Relaxed structures: TiSn3S8

In TiSn3S8, every Ti atom was replaced by V, Zr or Hf. Each began in the structure of TiSn3S8, and the atoms and the lattice relaxed within its symmetry.

VSn3S8 (P3m1), spin-polarized, unstable to distortion according to a learned potential, relaxed in rev-vdW-DF2 (VASP):
{"group": "P3m1", "cell": {"a": 3.599, "c": 23.286}, "sites": [["S", "1a", 0, 0, 0.0039], ["S", "1a", 0, 0, 0.2591], ["S", "1a", 0, 0, 0.4899], ["S", "1a", 0, 0, 0.747], ["S", "1b", "1/3", "2/3", 0.1339], ["S", "1b", "1/3", "2/3", 0.6199], ["S", "1c", "2/3", "1/3", 0.369], ["S", "1c", "2/3", "1/3", 0.8769], ["Sn", "1b", "1/3", "2/3", 0.812], ["Sn", "1c", "2/3", "1/3", 0.069], ["Sn", "1c", "2/3", "1/3", 0.555], ["V", "1b", "1/3", "2/3", 0.3142]]}

ZrSn3S8 (P3m1), relaxed in r2SCAN+D3(BJ) (VASP):
{"group": "P3m1", "cell": {"a": 3.661, "c": 23.74}, "sites": [["S", "1a", 0, 0, 0.001], ["S", "1a", 0, 0, 0.2528], ["S", "1a", 0, 0, 0.5001], ["S", "1a", 0, 0, 0.7506], ["S", "1b", "1/3", "2/3", 0.124], ["S", "1b", "1/3", "2/3", 0.6232], ["S", "1c", "2/3", "1/3", 0.3745], ["S", "1c", "2/3", "1/3", 0.8737], ["Sn", "1b", "1/3", "2/3", 0.8122], ["Sn", "1c", "2/3", "1/3", 0.0626], ["Sn", "1c", "2/3", "1/3", 0.5617], ["Zr", "1b", "1/3", "2/3", 0.3137]]}

ZrSn3S8 (P3m1), relaxed in rev-vdW-DF2 (VASP):
{"group": "P3m1", "cell": {"a": 3.677, "c": 23.554}, "sites": [["S", "1a", 0, 0, 0.2521], ["S", "1a", 0, 0, 0.4988], ["S", "1a", 0, 0, 0.749], ["S", "1a", 0, 0, 0.9991], ["S", "1b", "1/3", "2/3", 0.1254], ["S", "1b", "1/3", "2/3", 0.625], ["S", "1c", "2/3", "1/3", 0.3751], ["S", "1c", "2/3", "1/3", 0.8753], ["Sn", "1b", "1/3", "2/3", 0.8122], ["Sn", "1c", "2/3", "1/3", 0.0623], ["Sn", "1c", "2/3", "1/3", 0.5619], ["Zr", "1b", "1/3", "2/3", 0.3137]]}

HfSn3S8 (P3m1), relaxed in rev-vdW-DF2 (VASP):
{"group": "P3m1", "cell": {"a": 3.666, "c": 23.598}, "sites": [["Hf", "1b", "1/3", "2/3", 0.3135], ["S", "1a", 0, 0, 0.2529], ["S", "1a", 0, 0, 0.4987], ["S", "1a", 0, 0, 0.749], ["S", "1a", 0, 0, 0.9993], ["S", "1b", "1/3", "2/3", 0.1256], ["S", "1b", "1/3", "2/3", 0.625], ["S", "1c", "2/3", "1/3", 0.374], ["S", "1c", "2/3", "1/3", 0.8754], ["Sn", "1b", "1/3", "2/3", 0.8123], ["Sn", "1c", "2/3", "1/3", 0.0625], ["Sn", "1c", "2/3", "1/3", 0.5619]]}

HfSn3S8 (P3m1), held on the lattice of TiSn3S8, relaxed in r2SCAN+D3(BJ) (VASP):
{"group": "P3m1", "cell": {"a": 3.603, "c": 23.638}, "sites": [["Hf", "1b", "1/3", "2/3", 0.3135], ["S", "1a", 0, 0, 0.0002], ["S", "1a", 0, 0, 0.2526], ["S", "1a", 0, 0, 0.499], ["S", "1a", 0, 0, 0.7496], ["S", "1b", "1/3", "2/3", 0.1253], ["S", "1b", "1/3", "2/3", 0.6241], ["S", "1c", "2/3", "1/3", 0.3743], ["S", "1c", "2/3", "1/3", 0.8747], ["Sn", "1b", "1/3", "2/3", 0.8122], ["Sn", "1c", "2/3", "1/3", 0.0628], ["Sn", "1c", "2/3", "1/3", 0.5616]]}

HfSn3S8 (P3m1), held on the lattice of TiSn3S8, relaxed in rev-vdW-DF2 (VASP):
{"group": "P3m1", "cell": {"a": 3.621, "c": 23.451}, "sites": [["Hf", "1b", "1/3", "2/3", 0.3136], ["S", "1a", 0, 0, 0.2518], ["S", "1a", 0, 0, 0.4975], ["S", "1a", 0, 0, 0.748], ["S", "1a", 0, 0, 0.9986], ["S", "1b", "1/3", "2/3", 0.1267], ["S", "1b", "1/3", "2/3", 0.6257], ["S", "1c", "2/3", "1/3", 0.3752], ["S", "1c", "2/3", "1/3", 0.8763], ["Sn", "1b", "1/3", "2/3", 0.8122], ["Sn", "1c", "2/3", "1/3", 0.0627], ["Sn", "1c", "2/3", "1/3", 0.5616]]}
